Relaxed structures: CuInSe2

Biaxial strain was applied to CuInSe2 in the (10-10) plane. Positive strain is tensile. Indices refer to the conventional cell of the ordered crystal (R3m). The atoms and the rest of the lattice relaxed, so that the only stress is the imposed one.

CuInSe2 (R3m), -0.75% biaxial strain in the (10-10) plane, relaxed in PBE (VASP):
{"group": "Cm", "cell": {"a": 7.248, "b": 4.125, "c": 7.182, "beta": 109.99}, "sites": [["Cu", "2a", 0.0119, 0.5, 0.5326], ["In", "2a", 0.4908, 0.5, 0.9712], ["Se", "2a", 0.3628, 0.5, 0.5916], ["Se", "2a", 0.3845, 0, 0.1546]]}

CuInSe2 (R3m), -1.5% biaxial strain in the (10-10) plane, relaxed in PBE (VASP):
{"group": "Cm", "cell": {"a": 7.298, "b": 4.094, "c": 7.153, "beta": 110.54}, "sites": [["Cu", "2a", 0.4866, 0, 0.4665], ["In", "2a", 0.0088, 0, 0.0284], ["Se", "2a", 0.116, 0.5, 0.8453], ["Se", "2a", 0.1386, 0, 0.4099]]}

CuInSe2 (R3m), -2.25% biaxial strain in the (10-10) plane, relaxed in PBE (VASP):
{"group": "Cm", "cell": {"a": 7.348, "b": 4.063, "c": 7.125, "beta": 111.11}, "sites": [["Cu", "2a", 0.485, 0, 0.4654], ["In", "2a", 0.0084, 0, 0.0279], ["Se", "2a", 0.1165, 0.5, 0.8452], ["Se", "2a", 0.1401, 0, 0.4115]]}

CuInSe2 (R3m), -2.25% biaxial strain in the (10-10) plane, other dimensions held, relaxed in PBE (VASP):
{"group": "Cm", "cell": {"a": 7.199, "b": 4.063, "c": 7.067, "beta": 109.85}, "sites": [["Cu", "2a", 0.487, 0, 0.4653], ["In", "2a", 0.0078, 0, 0.0293], ["Se", "2a", 0.1155, 0.5, 0.8439], ["Se", "2a", 0.1397, 0, 0.4115]]}
